Relaxed structures: In3Ga4As2Sb5

In In3Ga4As2Sb5, one As atom in 4 (next to 3 Ga and 1 In) was replaced by S or Ge. All runs used one cell of 28 atoms, in which the atoms and the lattice relaxed.

In3Ga4As2Sb5 (P1), relaxed in r2SCAN (our DFT code):
28
Lattice="0.0007 -8.7247 0.0004 9.5404 -2.1819 0.0164 -3.9996 -4.3625 9.9497" pbc="T T T"
In 0.181 -8.723 0.045
In 0.181 -4.361 0.045
Sb 8.005 -8.724 0.331
Sb 8.005 -4.362 0.331
Ga 3.408 -6.545 1.53
Ga 3.408 -2.183 1.53
As 2.107 -8.727 1.872
As 2.106 -4.364 1.872
In 7.079 -8.723 2.967
In 7.079 -4.361 2.966
Sb 5.365 -10.905 3.332
Sb 5.364 -6.542 3.331
Ga 1.035 -8.726 4.131
Ga 1.034 -4.364 4.131
As -0.261 -10.908 4.441
As -0.261 -6.545 4.441
Ga 4.368 -10.906 5.768
Ga 4.368 -6.543 5.768
Sb 2.875 -8.725 6.093
Sb 2.874 -4.362 6.093
In -1.34 -10.906 6.86
In -1.341 -6.543 6.86
Sb 6.514 -10.906 7.314
Sb 6.513 -6.544 7.314
Ga 1.965 -13.088 8.602
Ga 1.965 -8.726 8.602
Sb 0.492 -10.908 9.019
Sb 0.492 -6.545 9.018

In3Ga4As2Sb5 (P1), relaxed in PBEsol (our DFT code):
28
Lattice="0.0009 -8.6919 0.001 9.491 -2.1739 0.0156 -3.9797 -4.3466 9.9086" pbc="T T T"
In 0.183 -8.69 0.046
In 0.183 -4.344 0.046
Sb 7.965 -8.691 0.33
Sb 7.965 -4.345 0.329
Ga 3.39 -6.521 1.523
Ga 3.39 -2.175 1.522
As 2.101 -8.694 1.864
As 2.1 -4.349 1.863
In 7.042 -8.69 2.955
In 7.042 -4.344 2.954
Sb 5.339 -10.863 3.32
Sb 5.338 -6.517 3.319
Ga 1.027 -8.695 4.112
Ga 1.027 -4.349 4.112
As -0.256 -10.867 4.421
As -0.257 -6.521 4.421
Ga 4.342 -10.865 5.748
Ga 4.342 -6.519 5.748
Sb 2.855 -8.692 6.068
Sb 2.854 -4.346 6.068
In -1.332 -10.865 6.828
In -1.332 -6.519 6.828
Sb 6.482 -10.866 7.286
Sb 6.482 -6.52 7.285
Ga 1.95 -13.04 8.566
Ga 1.95 -8.694 8.566
Sb 0.485 -10.867 8.981
Sb 0.484 -6.521 8.981

In3Ga4As2Sb5 (P1), relaxed in N12 (VASP):
28
Lattice="0.0006 -8.6989 0.0011 9.5039 -2.1754 0.0147 -3.9863 -4.3505 9.9167" pbc="T T T"
In 0.176 -8.696 0.047
In 0.176 -4.347 0.046
Sb 7.976 -8.697 0.332
Sb 7.976 -4.348 0.331
Ga 3.395 -6.528 1.524
Ga 3.394 -2.178 1.523
As 2.095 -8.702 1.863
As 2.095 -4.353 1.863
In 7.054 -8.697 2.956
In 7.054 -4.348 2.956
Sb 5.35 -10.872 3.318
Sb 5.349 -6.523 3.317
Ga 1.026 -8.701 4.117
Ga 1.025 -4.352 4.116
As -0.266 -10.875 4.433
As -0.266 -6.526 4.433
Ga 4.354 -10.874 5.747
Ga 4.354 -6.525 5.746
Sb 2.865 -8.7 6.069
Sb 2.865 -4.35 6.068
In -1.341 -10.873 6.84
In -1.341 -6.524 6.84
Sb 6.489 -10.874 7.294
Sb 6.489 -6.524 7.293
Ga 1.957 -13.051 8.571
Ga 1.956 -8.702 8.57
Sb 0.489 -10.877 8.985
Sb 0.489 -6.528 8.984

In3Ga4As2Sb5 (P1), relaxed in HSE06 (our DFT code):
28
Lattice="-0.0002 -8.7448 0.0005 9.51 -2.186 0.0192 -3.9845 -4.373 9.9199" pbc="T T T"
In 0.164 -8.745 0.044
In 0.164 -4.373 0.044
Sb 7.99 -8.745 0.333
Sb 7.99 -4.372 0.333
Ga 3.408 -6.559 1.525
Ga 3.409 -2.186 1.524
As 2.101 -8.745 1.859
As 2.101 -4.372 1.859
In 7.051 -8.745 2.956
In 7.051 -4.373 2.956
Sb 5.361 -10.931 3.321
Sb 5.361 -6.559 3.321
Ga 1.032 -8.745 4.123
Ga 1.032 -4.372 4.123
As -0.268 -10.931 4.435
As -0.268 -6.559 4.434
Ga 4.355 -10.931 5.754
Ga 4.355 -6.559 5.753
Sb 2.873 -8.745 6.076
Sb 2.873 -4.373 6.076
In -1.354 -10.932 6.849
In -1.354 -6.559 6.849
Sb 6.499 -10.931 7.295
Sb 6.5 -6.559 7.295
Ga 1.958 -13.117 8.584
Ga 1.958 -8.745 8.584
Sb 0.496 -10.931 8.985
Sb 0.496 -6.559 8.985

S substituting for As (next to 3 Ga and 1 In) in In3Ga4As2Sb5 (P1), 1 in 4, relaxed in r2SCAN (our DFT code):
28
Lattice="-0.0021 -8.804 0.0017 9.4831 -2.1988 0.0304 -3.963 -4.4048 9.9383" pbc="T T T"
In 0.191 -8.811 0.026
In 0.178 -4.4 0.022
Sb 7.975 -4.401 0.348
Sb 7.991 -8.805 0.356
Ga 3.356 -2.238 1.54
Ga 3.366 -6.55 1.551
S 2.086 -8.822 1.884
As 2.07 -4.393 1.873
In 7.023 -8.807 2.972
In 6.983 -4.392 2.963
Sb 5.302 -10.982 3.341
Sb 5.319 -6.618 3.357
Ga 1.02 -8.814 4.141
Ga 1.022 -4.4 4.136
As -0.263 -11.005 4.392
As -0.242 -6.611 4.398
Ga 4.339 -11.014 5.792
Ga 4.348 -6.593 5.812
Sb 2.877 -8.805 6.097
Sb 2.861 -4.401 6.102
In -1.283 -10.984 6.844
In -1.301 -6.628 6.829
Sb 6.505 -11.009 7.303
Sb 6.55 -6.599 7.3
Ga 1.975 -13.221 8.619
Ga 1.947 -8.791 8.619
Sb 0.516 -11.02 9.038
Sb 0.486 -6.591 9.023

S substituting for As (next to 3 Ga and 1 In) in In3Ga4As2Sb5 (P1), 1 in 4, relaxed in PBEsol (our DFT code):
28
Lattice="-0.0019 -8.7689 0.0023 9.4295 -2.1902 0.0314 -3.9395 -4.3879 9.8954" pbc="T T T"
In 0.201 -8.776 0.028
In 0.183 -4.381 0.026
Sb 7.933 -4.382 0.347
Sb 7.952 -8.77 0.354
Ga 3.348 -6.54 1.547
Ga 3.334 -2.215 1.535
S 2.085 -8.783 1.874
As 2.068 -4.378 1.865
In 6.931 -4.373 2.946
In 6.984 -8.772 2.959
Sb 5.269 -10.932 3.336
Sb 5.288 -6.596 3.354
Ga 1.016 -8.78 4.115
Ga 1.011 -4.382 4.113
As -0.265 -10.962 4.362
As -0.234 -6.585 4.371
Ga 4.308 -10.97 5.78
Ga 4.319 -6.568 5.803
Sb 2.852 -8.77 6.077
Sb 2.836 -4.384 6.075
In -1.268 -10.938 6.808
In -1.288 -6.605 6.79
Sb 6.473 -10.966 7.276
Sb 6.524 -6.573 7.269
Ga 1.964 -13.172 8.582
Ga 1.928 -8.755 8.589
Sb 0.512 -10.981 9
Sb 0.477 -6.562 8.985

S substituting for As (next to 3 Ga and 1 In) in In3Ga4As2Sb5 (P1), 1 in 4, relaxed in N12 (VASP):
28
Lattice="-0.0033 -8.775 0.0033 9.4526 -2.1902 0.0285 -3.9533 -4.3927 9.9057" pbc="T T T"
In 0.183 -8.785 0.031
In 0.176 -4.387 0.026
Sb 7.95 -4.39 0.349
Sb 7.967 -8.773 0.357
Ga 3.367 -6.52 1.544
Ga 3.35 -2.224 1.533
S 2.067 -8.794 1.879
As 2.059 -4.375 1.867
In 6.957 -4.378 2.949
In 7.005 -8.777 2.962
Sb 5.291 -10.941 3.332
Sb 5.308 -6.599 3.352
Ga 1.011 -8.787 4.118
Ga 1.007 -4.386 4.122
As -0.277 -10.97 4.382
As -0.248 -6.59 4.39
Ga 4.325 -10.979 5.773
Ga 4.333 -6.574 5.797
Sb 2.866 -8.778 6.072
Sb 2.85 -4.387 6.077
In -1.29 -10.949 6.823
In -1.303 -6.609 6.808
Sb 6.483 -10.972 7.284
Sb 6.53 -6.579 7.281
Ga 1.968 -13.179 8.588
Ga 1.94 -8.764 8.587
Sb 0.513 -10.986 9
Sb 0.484 -6.57 8.986

S substituting for As (next to 3 Ga and 1 In) in In3Ga4As2Sb5 (P1), 1 in 4, relaxed in HSE06 (our DFT code):
28
Lattice="-0.0056 -8.8458 0.003 9.4776 -2.2054 0.0149 -3.9793 -4.4288 9.909" pbc="T T T"
In 0.175 -8.854 0.04
In 0.166 -4.422 0.031
Sb 7.988 -8.843 0.344
Sb 7.978 -4.418 0.337
Ga 3.34 -6.587 1.536
Ga 3.333 -2.249 1.527
S 2.075 -8.855 1.869
As 2.066 -4.417 1.867
In 6.98 -4.418 2.945
In 7.008 -8.843 2.954
Sb 5.308 -11.038 3.306
Sb 5.319 -6.644 3.322
Ga 0.98 -8.853 4.125
Ga 0.985 -4.421 4.128
As -0.273 -11.059 4.395
As -0.256 -6.637 4.399
Ga 4.331 -11.065 5.753
Ga 4.346 -6.625 5.776
Sb 2.876 -8.842 6.049
Sb 2.862 -4.423 6.062
In -1.308 -11.043 6.836
In -1.329 -6.658 6.822
Sb 6.492 -11.061 7.279
Sb 6.537 -6.626 7.285
Ga 1.954 -13.282 8.575
Ga 1.938 -8.834 8.569
Sb 0.51 -11.066 9
Sb 0.483 -6.625 8.985

Ge substituting for As (next to 3 Ga and 1 In) in In3Ga4As2Sb5 (P1), 1 in 4, relaxed in r2SCAN (our DFT code):
28
Lattice="0.0006 -8.6369 0.0003 9.5933 -2.1599 0.0149 -4.0233 -4.3186 9.9457" pbc="T T T"
In 0.233 -8.631 0.084
In 0.19 -4.321 0.066
Sb 8.021 -8.65 0.315
Sb 8.033 -4.304 0.316
Ga 3.383 -6.519 1.529
Ga 3.389 -2.121 1.537
Ge 2.124 -8.639 1.879
As 2.139 -4.32 1.871
In 7.136 -8.632 2.966
In 7.175 -4.321 2.97
Sb 5.398 -10.815 3.31
Sb 5.389 -6.457 3.296
Ga 1.061 -8.636 4.093
Ga 1.04 -4.324 4.124
As -0.253 -10.8 4.472
As -0.273 -6.478 4.464
Ga 4.408 -10.792 5.749
Ga 4.398 -6.482 5.73
Sb 2.885 -8.638 6.077
Sb 2.891 -4.318 6.082
In -1.35 -10.816 6.873
In -1.343 -6.458 6.88
Sb 6.536 -10.796 7.322
Sb 6.498 -6.48 7.321
Ga 1.955 -12.95 8.585
Ga 1.982 -8.644 8.574
Sb 0.484 -10.783 9.021
Sb 0.496 -6.493 9.028

Ge substituting for As (next to 3 Ga and 1 In) in In3Ga4As2Sb5 (P1), 1 in 4, relaxed in PBEsol (our DFT code):
28
Lattice="0.0005 -8.5905 0.0013 9.5669 -2.1482 0.0129 -4.0146 -4.2965 9.914" pbc="T T T"
In 0.241 -8.583 0.087
In 0.198 -4.299 0.068
Sb 7.994 -8.604 0.314
Sb 8.008 -4.279 0.314
Ga 3.373 -6.479 1.52
Ga 3.38 -2.115 1.528
Ge 2.127 -8.593 1.876
As 2.138 -4.298 1.867
In 7.118 -8.586 2.957
In 7.164 -4.296 2.961
Sb 5.381 -10.76 3.298
Sb 5.373 -6.418 3.281
Ga 1.049 -8.589 4.079
Ga 1.03 -4.304 4.109
As -0.248 -10.741 4.462
As -0.274 -6.446 4.451
Ga 4.394 -10.735 5.732
Ga 4.384 -6.446 5.71
Sb 2.871 -8.591 6.051
Sb 2.875 -4.295 6.06
In -1.347 -10.76 6.852
In -1.339 -6.424 6.859
Sb 6.513 -10.739 7.301
Sb 6.473 -6.446 7.301
Ga 1.975 -8.598 8.54
Ga 1.942 -12.881 8.552
Sb 0.477 -10.724 8.994
Sb 0.491 -6.461 9

Ge substituting for As (next to 3 Ga and 1 In) in In3Ga4As2Sb5 (P1), 1 in 4, relaxed in N12 (VASP):
28
Lattice="0.0005 -8.6006 0.0011 9.5909 -2.1507 0.0123 -4.0253 -4.3013 9.9337" pbc="T T T"
In 0.239 -8.593 0.082
In 0.196 -4.303 0.065
Sb 8.012 -8.614 0.316
Sb 8.025 -4.284 0.318
Ga 3.384 -6.48 1.519
Ga 3.387 -2.124 1.53
Ge 2.127 -8.602 1.883
As 2.133 -4.303 1.869
In 7.14 -8.597 2.961
In 7.184 -4.301 2.966
Sb 5.395 -10.772 3.302
Sb 5.389 -6.426 3.285
Ga 1.044 -8.601 4.099
Ga 1.028 -4.309 4.119
As -0.26 -10.755 4.478
As -0.283 -6.453 4.467
Ga 4.411 -10.748 5.74
Ga 4.402 -6.455 5.717
Sb 2.885 -8.601 6.064
Sb 2.889 -4.301 6.066
In -1.353 -10.771 6.87
In -1.346 -6.43 6.875
Sb 6.53 -10.75 7.316
Sb 6.49 -6.452 7.315
Ga 1.953 -12.897 8.564
Ga 1.982 -8.606 8.555
Sb 0.485 -10.737 9.005
Sb 0.495 -6.467 9.013

Ge substituting for As (next to 3 Ga and 1 In) in In3Ga4As2Sb5 (P1), 1 in 4, relaxed in HSE06 (our DFT code):
28
Lattice="0.0035 -8.6638 0.0048 9.5981 -2.1699 0.0183 -4.0213 -4.3359 9.9503" pbc="T T T"
In 0.229 -8.658 0.083
In 0.188 -4.335 0.066
Sb 8.03 -8.68 0.327
Sb 8.041 -4.323 0.327
Ga 3.392 -6.534 1.532
Ga 3.399 -2.133 1.538
Ge 2.128 -8.667 1.881
As 2.138 -4.334 1.87
In 7.135 -8.666 2.974
In 7.174 -4.34 2.978
Sb 5.417 -10.855 3.313
Sb 5.407 -6.483 3.296
Ga 1.053 -8.662 4.108
Ga 1.035 -4.339 4.133
As -0.257 -10.835 4.487
As -0.281 -6.498 4.475
Ga 4.405 -6.506 5.734
Ga 4.417 -10.831 5.755
Sb 2.899 -8.669 6.079
Sb 2.903 -4.336 6.081
In -1.356 -10.85 6.889
In -1.351 -6.484 6.894
Sb 6.547 -10.836 7.335
Sb 6.51 -6.506 7.329
Ga 1.967 -12.995 8.591
Ga 1.993 -8.674 8.581
Sb 0.494 -10.821 9.023
Sb 0.505 -6.517 9.026
